Relaxed structures: CH3Cl3Sn

Hydrostatic pressure was applied to CH3Cl3Sn. The atoms and the lattice relaxed at each pressure.

CH3Cl3Sn (Pnma), relaxed in HSE06+D3 (VASP):
{"group": "Pnma", "cell": {"a": 6.393, "b": 10.057, "c": 10.651}, "sites": [["C", "4c", 0.191, 0.25, 0.9761], ["Cl", "4c", 0.1986, 0.25, 0.3428], ["Cl", "8d", 0.1628, 0.0717, 0.6424], ["H", "4c", 0.1341, 0.25, 0.8799], ["H", "8d", 0.1416, 0.1609, 0.0256], ["Sn", "4c", 0.0202, 0.25, 0.5316]]}

CH3Cl3Sn (Pnma), at 1 GPa, relaxed in HSE06+D3 (VASP):
{"group": "Pnma", "cell": {"a": 6.186, "b": 9.487, "c": 10.233}, "sites": [["C", "4c", 0.1695, 0.25, 0.9731], ["Cl", "4c", 0.1996, 0.25, 0.3348], ["Cl", "8d", 0.1619, 0.0634, 0.6452], ["H", "4c", 0.1175, 0.25, 0.8718], ["H", "8d", 0.116, 0.1555, 0.0234], ["Sn", "4c", 0.0091, 0.25, 0.5285]]}

CH3Cl3Sn (Pnma), at 1 GPa, relaxed in rVV10 (our DFT code):
{"group": "Pnma", "cell": {"a": 6.172, "b": 9.175, "c": 9.978}, "sites": [["C", "4c", 0.1473, 0.25, 0.9697], ["Cl", "4c", 0.2071, 0.25, 0.3263], ["Cl", "8d", 0.1587, 0.0562, 0.6484], ["H", "4c", 0.1068, 0.25, 0.8632], ["H", "8d", 0.0932, 0.1512, 0.0205], ["Sn", "4c", 0.0047, 0.75, 0.4772]]}

CH3Cl3Sn (Pnma), at 1 GPa, relaxed in r2SCAN+D3(BJ) (our DFT code):
{"group": "Pnma", "cell": {"a": 6.167, "b": 9.227, "c": 9.972}, "sites": [["C", "4c", 0.1535, 0.25, 0.972], ["Cl", "4c", 0.1998, 0.25, 0.3279], ["Cl", "8d", 0.1543, 0.0596, 0.6458], ["H", "4c", 0.1091, 0.25, 0.8667], ["H", "8d", 0.0977, 0.1528, 0.0224], ["Sn", "4c", 0.0042, 0.75, 0.477]]}

CH3Cl3Sn (Pnma), at 2 GPa, relaxed in HSE06+D3 (VASP):
{"group": "Pnma", "cell": {"a": 6.092, "b": 9.179, "c": 9.983}, "sites": [["C", "4c", 0.1561, 0.25, 0.9713], ["Cl", "4c", 0.2007, 0.25, 0.33], ["Cl", "8d", 0.1591, 0.0592, 0.6465], ["H", "4c", 0.1087, 0.25, 0.8665], ["H", "8d", 0.0997, 0.1524, 0.0218], ["Sn", "4c", 0.0003, 0.25, 0.5254]]}

CH3Cl3Sn (Pnma), at 3 GPa, relaxed in HSE06+D3 (VASP):
{"group": "Pnma", "cell": {"a": 6.028, "b": 8.956, "c": 9.792}, "sites": [["C", "4c", 0.1458, 0.25, 0.9699], ["Cl", "4c", 0.2023, 0.25, 0.3265], ["Cl", "8d", 0.1569, 0.0566, 0.6474], ["H", "4c", 0.1017, 0.25, 0.8627], ["H", "8d", 0.0874, 0.1499, 0.0207], ["Sn", "4c", 0.0072, 0.75, 0.4775]]}

CH3Cl3Sn (Pnma), at 3 GPa, relaxed in rVV10 (our DFT code):
{"group": "Pnma", "cell": {"a": 6.027, "b": 8.823, "c": 9.719}, "sites": [["C", "4c", 0.1307, 0.25, 0.964], ["Cl", "4c", 0.2111, 0.25, 0.3213], ["Cl", "8d", 0.1605, 0.0523, 0.6485], ["H", "4c", 0.0983, 0.25, 0.8538], ["H", "8d", 0.072, 0.1473, 0.0144], ["Sn", "4c", 0.0153, 0.75, 0.482]]}

CH3Cl3Sn (Pnma), at 3 GPa, relaxed in r2SCAN+D3(BJ) (our DFT code):
{"group": "Pnma", "cell": {"a": 6.023, "b": 8.842, "c": 9.636}, "sites": [["C", "4c", 0.1344, 0.25, 0.9693], ["Cl", "4c", 0.202, 0.25, 0.3219], ["Cl", "8d", 0.154, 0.0553, 0.6476], ["H", "4c", 0.0942, 0.25, 0.8598], ["H", "8d", 0.0755, 0.1487, 0.0205], ["Sn", "4c", 0.0169, 0.75, 0.4813]]}
